Relaxed structures: Mg8Cu2AlZn

A uniaxial stress strained Mg8Cu2AlZn along [001]. Positive strain is tensile. The atoms and the rest of the lattice relaxed, so that the only stress is the imposed one.

Mg8Cu2AlZn (P422), relaxed in r2SCAN+D3(BJ) (our DFT code):
{"group": "P422", "cell": {"a": 6.582, "c": 5.104}, "sites": [["Al", "1b", 0, 0, 0.5], ["Cu", "1a", 0, 0, 0], ["Cu", "1d", 0.5, 0.5, 0.5], ["Mg", "8p", 0.1655, 0.3422, 0.248], ["Zn", "1c", 0.5, 0.5, 0]]}

Mg8Cu2AlZn (P422), relaxed in MS-PBEl (VASP):
{"group": "P422", "cell": {"a": 6.703, "c": 5.171}, "sites": [["Al", "1b", 0, 0, 0.5], ["Cu", "1a", 0, 0, 0], ["Cu", "1d", 0.5, 0.5, 0.5], ["Mg", "8p", 0.1656, 0.342, 0.2481], ["Zn", "1c", 0.5, 0.5, 0]]}

Mg8Cu2AlZn (P422), -1% uniaxial strain along [001], relaxed in r2SCAN (our DFT code):
{"group": "P422", "cell": {"a": 6.657, "c": 5.092}, "sites": [["Al", "1b", 0, 0, 0.5], ["Cu", "1a", 0, 0, 0], ["Cu", "1d", 0.5, 0.5, 0.5], ["Mg", "8p", 0.1652, 0.3427, 0.2481], ["Zn", "1c", 0.5, 0.5, 0]]}

Mg8Cu2AlZn (P422), -1% uniaxial strain along [001], relaxed in PBEsol (our DFT code):
{"group": "P422", "cell": {"a": 6.667, "c": 5.06}, "sites": [["Al", "1b", 0, 0, 0.5], ["Cu", "1a", 0, 0, 0], ["Cu", "1d", 0.5, 0.5, 0.5], ["Mg", "8p", 0.1646, 0.3439, 0.2479], ["Zn", "1c", 0.5, 0.5, 0]]}

Mg8Cu2AlZn (P422), -1% uniaxial strain along [001], relaxed in r2SCAN+D3(BJ) (our DFT code):
{"group": "P422", "cell": {"a": 6.598, "c": 5.054}, "sites": [["Al", "1b", 0, 0, 0.5], ["Cu", "1a", 0, 0, 0], ["Cu", "1d", 0.5, 0.5, 0.5], ["Mg", "8p", 0.1647, 0.343, 0.248], ["Zn", "1c", 0.5, 0.5, 0]]}

Mg8Cu2AlZn (P422), -1% uniaxial strain along [001], relaxed in HSE06 (our DFT code):
{"group": "P422", "cell": {"a": 6.715, "c": 5.133}, "sites": [["Al", "1b", 0, 0, 0.5], ["Cu", "1a", 0, 0, 0], ["Cu", "1d", 0.5, 0.5, 0.5], ["Mg", "8p", 0.1637, 0.3428, 0.2486], ["Zn", "1c", 0.5, 0.5, 0]]}

Mg8Cu2AlZn (P422), -0.5% uniaxial strain along [001], relaxed in r2SCAN (our DFT code):
{"group": "P422", "cell": {"a": 6.647, "c": 5.118}, "sites": [["Al", "1b", 0, 0, 0.5], ["Cu", "1a", 0, 0, 0], ["Cu", "1d", 0.5, 0.5, 0.5], ["Mg", "8p", 0.1656, 0.3422, 0.2481], ["Zn", "1c", 0.5, 0.5, 0]]}

Mg8Cu2AlZn (P422), -0.5% uniaxial strain along [001], relaxed in PBEsol (our DFT code):
{"group": "P422", "cell": {"a": 6.653, "c": 5.086}, "sites": [["Al", "1b", 0, 0, 0.5], ["Cu", "1a", 0, 0, 0], ["Cu", "1d", 0.5, 0.5, 0.5], ["Mg", "8p", 0.1651, 0.3433, 0.2479], ["Zn", "1c", 0.5, 0.5, 0]]}

Mg8Cu2AlZn (P422), -0.5% uniaxial strain along [001], relaxed in r2SCAN+D3(BJ) (our DFT code):
{"group": "P422", "cell": {"a": 6.589, "c": 5.079}, "sites": [["Al", "1b", 0, 0, 0.5], ["Cu", "1a", 0, 0, 0], ["Cu", "1d", 0.5, 0.5, 0.5], ["Mg", "8p", 0.1651, 0.3426, 0.248], ["Zn", "1c", 0.5, 0.5, 0]]}

Mg8Cu2AlZn (P422), -0.5% uniaxial strain along [001], relaxed in HSE06 (our DFT code):
{"group": "P422", "cell": {"a": 6.706, "c": 5.159}, "sites": [["Al", "1b", 0, 0, 0.5], ["Cu", "1a", 0, 0, 0], ["Cu", "1d", 0.5, 0.5, 0.5], ["Mg", "8p", 0.1642, 0.3423, 0.2486], ["Zn", "1c", 0.5, 0.5, 0]]}

Mg8Cu2AlZn (P422), +0.5% uniaxial strain along [001], relaxed in r2SCAN (our DFT code):
{"group": "P422", "cell": {"a": 6.633, "c": 5.169}, "sites": [["Al", "1b", 0, 0, 0.5], ["Cu", "1a", 0, 0, 0], ["Cu", "1d", 0.5, 0.5, 0.5], ["Mg", "8p", 0.1665, 0.3414, 0.248], ["Zn", "1c", 0.5, 0.5, 0]]}

Mg8Cu2AlZn (P422), +0.5% uniaxial strain along [001], relaxed in PBEsol (our DFT code):
{"group": "P422", "cell": {"a": 6.634, "c": 5.137}, "sites": [["Al", "1b", 0, 0, 0.5], ["Cu", "1a", 0, 0, 0], ["Cu", "1d", 0.5, 0.5, 0.5], ["Mg", "8p", 0.166, 0.3424, 0.2478], ["Zn", "1c", 0.5, 0.5, 0]]}

Mg8Cu2AlZn (P422), +0.5% uniaxial strain along [001], relaxed in r2SCAN+D3(BJ) (our DFT code):
{"group": "P422", "cell": {"a": 6.575, "c": 5.13}, "sites": [["Al", "1b", 0, 0, 0.5], ["Cu", "1a", 0, 0, 0], ["Cu", "1d", 0.5, 0.5, 0.5], ["Mg", "8p", 0.166, 0.3418, 0.2479], ["Zn", "1c", 0.5, 0.5, 0]]}

Mg8Cu2AlZn (P422), +0.5% uniaxial strain along [001], relaxed in HSE06 (our DFT code):
{"group": "P422", "cell": {"a": 6.692, "c": 5.211}, "sites": [["Al", "1b", 0, 0, 0.5], ["Cu", "1a", 0, 0, 0], ["Cu", "1d", 0.5, 0.5, 0.5], ["Mg", "8p", 0.1651, 0.3414, 0.2486], ["Zn", "1c", 0.5, 0.5, 0]]}

Mg8Cu2AlZn (P422), +1% uniaxial strain along [001], relaxed in r2SCAN (our DFT code):
{"group": "P422", "cell": {"a": 6.626, "c": 5.195}, "sites": [["Al", "1b", 0, 0, 0.5], ["Cu", "1a", 0, 0, 0], ["Cu", "1d", 0.5, 0.5, 0.5], ["Mg", "8p", 0.1669, 0.341, 0.248], ["Zn", "1c", 0.5, 0.5, 0]]}

Mg8Cu2AlZn (P422), +1% uniaxial strain along [001], relaxed in PBEsol (our DFT code):
{"group": "P422", "cell": {"a": 6.626, "c": 5.162}, "sites": [["Al", "1b", 0, 0, 0.5], ["Cu", "1a", 0, 0, 0], ["Cu", "1d", 0.5, 0.5, 0.5], ["Mg", "8p", 0.1664, 0.342, 0.2478], ["Zn", "1c", 0.5, 0.5, 0]]}

Mg8Cu2AlZn (P422), +1% uniaxial strain along [001], relaxed in r2SCAN+D3(BJ) (our DFT code):
{"group": "P422", "cell": {"a": 6.568, "c": 5.156}, "sites": [["Al", "1b", 0, 0, 0.5], ["Cu", "1a", 0, 0, 0], ["Cu", "1d", 0.5, 0.5, 0.5], ["Mg", "8p", 0.1664, 0.3414, 0.2479], ["Zn", "1c", 0.5, 0.5, 0]]}

Mg8Cu2AlZn (P422), +1% uniaxial strain along [001], relaxed in MS-PBEl (VASP):
{"group": "P422", "cell": {"a": 6.688, "c": 5.223}, "sites": [["Al", "1b", 0, 0, 0.5], ["Cu", "1a", 0, 0, 0], ["Cu", "1d", 0.5, 0.5, 0.5], ["Mg", "8p", 0.1665, 0.3411, 0.2481], ["Zn", "1c", 0.5, 0.5, 0]]}

Mg8Cu2AlZn (P422), +1% uniaxial strain along [001], relaxed in HSE06 (our DFT code):
{"group": "P422", "cell": {"a": 6.686, "c": 5.237}, "sites": [["Al", "1b", 0, 0, 0.5], ["Cu", "1a", 0, 0, 0], ["Cu", "1d", 0.5, 0.5, 0.5], ["Mg", "8p", 0.1655, 0.3411, 0.2486], ["Zn", "1c", 0.5, 0.5, 0]]}

Mg8Cu2AlZn (P422), +1% uniaxial strain along [001], relaxed in LDA (CP2K):
{"group": "P422", "cell": {"a": 6.626, "c": 5.077}, "sites": [["Al", "1b", 0, 0, 0.5], ["Cu", "1a", 0, 0, 0], ["Cu", "1d", 0.5, 0.5, 0.5], ["Mg", "8p", 0.1661, 0.3434, 0.2475], ["Zn", "1c", 0.5, 0.5, 0]]}

Mg8Cu2AlZn (P422), +1% uniaxial strain along [001], other dimensions held, relaxed in r2SCAN (our DFT code):
{"group": "P422", "cell": {"a": 6.639, "c": 5.195}, "sites": [["Al", "1b", 0, 0, 0.5], ["Cu", "1a", 0, 0, 0], ["Cu", "1d", 0.5, 0.5, 0.5], ["Mg", "8p", 0.1669, 0.341, 0.248], ["Zn", "1c", 0.5, 0.5, 0]]}

Mg8Cu2AlZn (P422), +1% uniaxial strain along [001], other dimensions held, relaxed in PBEsol (our DFT code):
{"group": "P422", "cell": {"a": 6.642, "c": 5.162}, "sites": [["Al", "1b", 0, 0, 0.5], ["Cu", "1a", 0, 0, 0], ["Cu", "1d", 0.5, 0.5, 0.5], ["Mg", "8p", 0.1664, 0.342, 0.2478], ["Zn", "1c", 0.5, 0.5, 0]]}

Mg8Cu2AlZn (P422), +1% uniaxial strain along [001], other dimensions held, relaxed in r2SCAN+D3(BJ) (our DFT code):
{"group": "P422", "cell": {"a": 6.582, "c": 5.156}, "sites": [["Al", "1b", 0, 0, 0.5], ["Cu", "1a", 0, 0, 0], ["Cu", "1d", 0.5, 0.5, 0.5], ["Mg", "8p", 0.1663, 0.3415, 0.2479], ["Zn", "1c", 0.5, 0.5, 0]]}

Mg8Cu2AlZn (P422), +1% uniaxial strain along [001], other dimensions held, relaxed in HSE06 (our DFT code):
{"group": "P422", "cell": {"a": 6.698, "c": 5.237}, "sites": [["Al", "1b", 0, 0, 0.5], ["Cu", "1a", 0, 0, 0], ["Cu", "1d", 0.5, 0.5, 0.5], ["Mg", "8p", 0.1655, 0.3411, 0.2486], ["Zn", "1c", 0.5, 0.5, 0]]}
